Na3NiF6 (P21/c)

The starting structure is Materials Project mp-554649.

VASP relaxed the atoms and the lattice in PBE+U, with PBE PAW potentials (F, Na_pv, Ni_pv), a 520 eV cutoff, Gaussian smearing of 0.05 eV, U = 6.2 eV on Ni d and 5×4×3 k-points along the computed cell's own vectors. r2SCAN was run once at that geometry, with no U, from the same starting spins. The spins are collinear and spin–orbit coupling is left out, so no moment has an orbital part. An atom's moment is the part within a sphere round it, so the atoms' moments needn't add up to the cell's. In a test, such moments on V to Ni lay typically 0.2 to 0.4 μB from measured ordered moments. In a test, a search of spin orders like the one below ended with antiparallel spins for three in four known antiferromagnets, and with parallel ones for seven in eight ferromagnets.

Computing times, on virtual CPUs of a shared Intel Xeon server
Method | k-points | Work | Runs | Total CPU time
PBE+U (VASP) | 5×4×3 | 1 cell of 20 atoms, relaxed | 8 | 30 h
r2SCAN (VASP) | 5×4×3 | 1 cell of 20 atoms, fixed geometry | 1 | 9.7 h
A total includes any relaxation, mostly from another method's geometry, and further runs for band edges, spin states, other properties or references, whose cells and meshes can differ.

The PBE+U formation energy is against the pure elements, each relaxed by the same method but with no U on Ni. It includes the fitted corrections of Wang et al. (2021) that the Materials Project uses: −0.462 eV for each F and −2.541 eV for each Ni. In a test on known compounds, such values lay typically 0.05 eV per atom from measured enthalpies, and over 0.18 in one case of ten. It doesn't show whether the crystal is stable against other compounds.

The crystal is monoclinic (P21/c). Its 20-atom cell in POSCAR format:
Na3NiF6
1.0
5.5245 0 -0.04
0 5.7608 0
-5.4176 0 8.0119
F Na Ni
12 6 2
Direct
0.759 0.2259 0.4283
0.241 0.7259 0.0717
0.241 0.7741 0.5717
0.759 0.2741 0.9283
0.334 0.3205 0.5538
0.666 0.8205 0.9462
0.666 0.6795 0.4462
0.334 0.1795 0.0538
0.1052 0.0552 0.2239
0.8948 0.5552 0.2761
0.8948 0.9448 0.7761
0.1052 0.4448 0.7239
0.726 0.559 0.7454
0.274 0.059 0.7546
0.274 0.441 0.2546
0.726 0.941 0.2454
0.5 0.5 0
0.5 0 0.5
0 0.5 0.5
0 0 0

Spin moments in μB, in the same order of atoms:
PBE+U: 0.10 0.10 0.10 0.10 0.10 0.10 0.10 0.10 0.10 0.10 0.10 0.10 0.00 0.00 0.00 0.00 0.00 0.00 2.33 2.33
r2SCAN: 0.12 0.12 0.12 0.12 0.12 0.12 0.12 0.12 0.12 0.12 0.12 0.12 0.00 0.00 0.00 0.00 0.00 0.00 2.22 2.22

Property | Method and value
Net spin moment of the 20-atom cell | PBE+U gives 6.00 μB, r2SCAN gives 6.00 μB
Formation energy | PBE+U gives −2.622 eV/atom
Volume | PBE+U gives 12.69 Å³ per atom

In PBE+U the state given has parallel spins, and a gap at the computed k-points. Its spins started with sizes of 3 μB on Ni. The crystal was first relaxed from a start with parallel spins, and one other pattern of signs was then tried at that geometry. The first state is the one given. The other had antiparallel spins that cancel, and lay within 1 meV per atom of Ni of it, above or below. So small a difference leaves the true order open. The relaxation kept the symmetry of the atoms and their starting spins. Any distortions of under 0.02 Å were then averaged out.